Relaxed structures: Ru2B3

In Ru2B3, every B atom was replaced by C, Al, P or Ga. Each began in the structure of Ru2B3, and the atoms and the lattice relaxed within its symmetry.

Ru2Al3 (P63/mmc), relaxed in PBEsol (VASP):
{"group": "P6_3/mmc", "cell": {"a": 3.351, "c": 15.747}, "sites": [["Al", "2d", "1/3", "2/3", 0.75], ["Al", "4f", "1/3", "2/3", 0.556], ["Ru", "4f", "1/3", "2/3", 0.1482]]}

Ru2C3 (P63/mmc), held on the lattice of Ru2B3, relaxed in PBEsol (VASP):
{"group": "P6_3/mmc", "cell": {"a": 2.891, "c": 12.748}, "sites": [["C", "2d", "1/3", "2/3", 0.75], ["C", "4f", "1/3", "2/3", 0.5104], ["Ru", "4f", "1/3", "2/3", 0.1506]]}
